Relaxed structures: TaWMo2S8

One point defect at a time was put into TaWMo2S8: S vacancy (site 4 of 8); S vacancy (site 5 of 8); W-on-Mo antisite (site 2 of 2). The perfect cell has 24 atoms. Its lattice was held, and the atoms relaxed.

TaWMo2S8 (Pm), relaxed in r2SCAN+D3(BJ):
{"group": "Pm", "cell": {"a": 5.572, "b": 3.215, "c": 12.26, "beta": 98.66}, "sites": [["Mo", "1a", 0.4985, 0, 0.4989], ["Mo", "1b", 0.5014, 0.5, 0.999], ["S", "1a", 0.2943, 0, 0.8719], ["S", "1a", 0.3787, 0, 0.1261], ["S", "1a", 0.7918, 0, 0.3722], ["S", "1a", 0.8757, 0, 0.6257], ["S", "1b", 0.29, 0.5, 0.3718], ["S", "1b", 0.3743, 0.5, 0.6259], ["S", "1b", 0.7873, 0.5, 0.8697], ["S", "1b", 0.8729, 0.5, 0.1283], ["Ta", "1a", 0.9966, 0, 0.9992], ["W", "1b", 0.001, 0.5, 0.499]]}

TaWMo2S8 (Pm), relaxed in rVV10:
{"group": "Pm", "cell": {"a": 5.652, "b": 3.261, "c": 12.344, "beta": 98.72}, "sites": [["Mo", "1a", 0.4984, 0, 0.499], ["Mo", "1b", 0.5009, 0.5, 0.999], ["S", "1a", 0.2939, 0, 0.8706], ["S", "1a", 0.379, 0, 0.1273], ["S", "1a", 0.7914, 0, 0.3712], ["S", "1a", 0.8759, 0, 0.6268], ["S", "1b", 0.2897, 0.5, 0.3708], ["S", "1b", 0.3747, 0.5, 0.627], ["S", "1b", 0.7871, 0.5, 0.8687], ["S", "1b", 0.8732, 0.5, 0.1292], ["Ta", "1a", 0.9975, 0, 0.9991], ["W", "1b", 0.001, 0.5, 0.4991]]}

TaWMo2S8 (Pm), relaxed in r2SCAN+D3(BJ)-ATM:
{"group": "Pm", "cell": {"a": 5.579, "b": 3.22, "c": 12.383, "beta": 98.59}, "sites": [["Mo", "1a", 0.4985, 0, 0.4989], ["Mo", "1b", 0.5015, 0.5, 0.9991], ["S", "1a", 0.2948, 0, 0.8732], ["S", "1a", 0.3783, 0, 0.1249], ["S", "1a", 0.7923, 0, 0.3734], ["S", "1a", 0.8753, 0, 0.6244], ["S", "1b", 0.2904, 0.5, 0.373], ["S", "1b", 0.3739, 0.5, 0.6246], ["S", "1b", 0.7877, 0.5, 0.8711], ["S", "1b", 0.8724, 0.5, 0.1271], ["Ta", "1a", 0.9965, 0, 0.9992], ["W", "1b", 0.001, 0.5, 0.499]]}

A neutral S vacancy (site 4 of 8) in TaWMo2S8 (Pm), 24-atom cell, relaxed in r2SCAN+D3(BJ):
23
Lattice="0 -6.4309 0 5.5724 -3.2155 0.0027 -1.8522 3.2155 12.1194" pbc="T T T"
Ta 0.017 -6.431 0.016
Mo 2.775 -4.822 0.02
Ta 0.016 -3.215 0.02
Mo 2.775 -1.608 0.02
S 3.693 -6.431 1.566
S 0.943 -4.825 1.592
S 3.693 -3.215 1.564
S 0.943 -1.606 1.592
S 2.8 -4.806 4.531
S 0.005 -3.215 4.544
S 2.8 -1.625 4.531
Mo 1.871 -3.215 6.072
W -0.926 -1.583 6.068
Mo 1.841 0 6.052
W -0.926 1.583 6.068
S 2.806 -4.855 7.601
S -0.035 -3.215 7.602
S 2.806 -1.576 7.601
S 0.002 0 7.579
S 1.845 -3.215 10.603
S -0.907 -1.606 10.574
S 1.842 0 10.601
S -0.907 1.606 10.574

A neutral S vacancy (site 4 of 8) in TaWMo2S8 (Pm), 24-atom cell, relaxed in rVV10:
23
Lattice="0 -6.5228 0 5.6519 -3.2614 0.003 -1.8779 3.2614 12.1999" pbc="T T T"
Ta 0.011 -6.523 0.018
Mo 2.816 -4.891 0.021
Ta 0.011 -3.261 0.022
Mo 2.816 -1.631 0.021
S 3.744 -6.523 1.592
S 0.955 -4.894 1.616
S 3.745 -3.261 1.591
S 0.955 -1.629 1.616
S 2.842 -4.876 4.546
S 2.842 -1.647 4.546
S 0.007 -3.261 4.558
Mo 1.9 -3.261 6.11
W -0.937 -1.604 6.105
Mo 1.869 0 6.09
W -0.937 1.604 6.105
S 0.004 0 7.641
S 2.847 -4.923 7.662
S -0.032 -3.261 7.663
S 2.847 -1.6 7.662
S -0.921 -1.629 10.634
S -0.921 1.629 10.634
S 1.871 -3.261 10.66
S 1.868 0 10.657

A neutral S vacancy (site 5 of 8) in TaWMo2S8 (Pm), 24-atom cell, relaxed in r2SCAN+D3(BJ):
23
Lattice="0 -6.4309 0 5.5724 -3.2155 0.0027 -1.8522 3.2155 12.1194" pbc="T T T"
Ta 0.016 -6.428 0.014
Mo 2.775 -4.823 0.015
Ta 0.016 -3.219 0.014
Mo 2.779 -1.608 0.02
S 3.695 -6.428 1.558
S 0.945 -4.823 1.581
S 3.695 -3.218 1.558
S 0.942 -1.608 1.578
S 0.022 -3.191 4.532
S 2.76 -1.608 4.538
S 0.022 -0.025 4.532
S 2.792 -4.823 4.561
Mo 1.883 -6.415 6.078
W 4.623 -4.823 6.058
Mo 1.883 -3.232 6.078
W 4.634 -1.608 6.063
S -0.019 -3.22 7.594
S 2.81 -1.608 7.611
S -0.019 0.004 7.594
S 1.843 -3.219 10.592
S -0.909 -1.608 10.562
S 1.843 0.003 10.592
S -0.905 1.608 10.569

A neutral S vacancy (site 5 of 8) in TaWMo2S8 (Pm), 24-atom cell, relaxed in rVV10:
23
Lattice="0 -6.5228 0 5.6519 -3.2614 0.003 -1.8779 3.2614 12.1999" pbc="T T T"
Ta 0.011 -6.52 0.011
Mo 2.819 -4.892 0.012
Ta 0.011 -3.264 0.011
Mo 2.821 -1.631 0.018
S 3.748 -6.52 1.581
S 0.958 -4.892 1.6
S 3.748 -3.264 1.581
S 0.955 -1.631 1.599
S 2.833 -4.892 4.583
S 0.022 -3.238 4.553
S 2.801 -1.631 4.559
S 0.022 -0.024 4.553
Mo 1.911 -6.506 6.123
W 4.689 -4.892 6.103
Mo 1.911 -3.278 6.123
W 4.701 -1.631 6.108
S -0.018 -3.265 7.662
S 2.849 -1.631 7.679
S -0.018 0.004 7.662
S 1.871 -3.266 10.644
S -0.922 -1.631 10.618
S 1.871 0.004 10.644
S -0.918 1.631 10.625

A neutral W-on-Mo antisite (site 2 of 2) in TaWMo2S8 (Pm), 24-atom cell, relaxed in r2SCAN+D3(BJ):
24
Lattice="0 -6.4309 0 5.5724 -3.2155 0.0027 -1.8522 3.2155 12.1194" pbc="T T T"
Ta 0.02 -6.431 0.012
W 2.772 -4.823 0.014
Ta 0.02 -3.215 0.012
Mo 2.774 -1.608 0.015
S 3.694 -6.425 1.556
S 0.947 -4.823 1.584
S 3.694 -3.222 1.556
S 0.942 -1.608 1.583
S 2.794 -4.823 4.534
S 0 -3.216 4.535
S 2.794 -1.608 4.534
S 0 0 4.535
Mo 1.867 -6.431 6.073
W 4.639 -4.823 6.073
Mo 1.867 -3.215 6.073
W 4.639 -1.608 6.073
S 2.793 -4.823 7.614
S -0.002 -3.215 7.608
S 2.793 -1.608 7.614
S -0.002 0 7.608
S 1.842 -3.21 10.594
S -0.903 -1.608 10.563
S 1.842 -0.006 10.594
S -0.908 1.608 10.564

A neutral W-on-Mo antisite (site 2 of 2) in TaWMo2S8 (Pm), 24-atom cell, relaxed in rVV10:
24
Lattice="0 -6.5228 0 5.6519 -3.2614 0.003 -1.8779 3.2614 12.1999" pbc="T T T"
Ta 0.016 -6.527 0.013
W 2.817 -4.892 0.016
Ta 0.016 -3.257 0.013
Mo 2.813 -1.631 0.016
S 3.746 -6.518 1.583
S 0.96 -4.892 1.605
S 3.746 -3.266 1.583
S 0.955 -1.631 1.608
S 2.834 -4.892 4.55
S 0.001 -3.261 4.551
S 2.834 -1.631 4.55
S 0.001 0 4.551
Mo 1.894 -6.523 6.112
W 4.706 -4.892 6.112
Mo 1.894 -3.261 6.112
W 4.706 -1.631 6.112
S 2.833 -4.892 7.676
S -0.001 -3.261 7.67
S 2.833 -1.631 7.676
S -0.001 0 7.67
S -0.916 -1.631 10.625
S -0.921 1.631 10.622
S 1.869 -3.257 10.65
S 1.869 -0.004 10.65

A neutral W-on-Mo antisite (site 2 of 2) in TaWMo2S8 (Pm), 24-atom cell, relaxed in r2SCAN+D3(BJ)-ATM:
24
Lattice="0 -6.4394 0 5.5794 -3.2197 0.0026 -1.8548 3.2197 12.2433" pbc="T T T"
Ta 0.022 -6.433 0.009
W 2.77 -4.83 0.011
Ta 0.022 -3.226 0.009
Mo 2.781 -1.61 0.012
S 3.699 -6.43 1.552
S 0.949 -4.83 1.586
S 3.699 -3.229 1.552
S 0.944 -1.61 1.576
S 2.797 -4.83 4.599
S -0.001 -3.22 4.6
S 2.797 -1.61 4.599
S -0.001 0 4.6
Mo 1.869 -6.44 6.138
W 4.645 -4.83 6.138
Mo 1.869 -3.22 6.138
W 4.645 -1.61 6.138
S 2.796 -4.83 7.679
S -0.003 -3.22 7.673
S 2.796 -1.61 7.679
S -0.003 0 7.673
S 1.844 -3.211 10.716
S -0.904 -1.61 10.679
S 1.844 -0.009 10.716
S -0.909 1.61 10.689
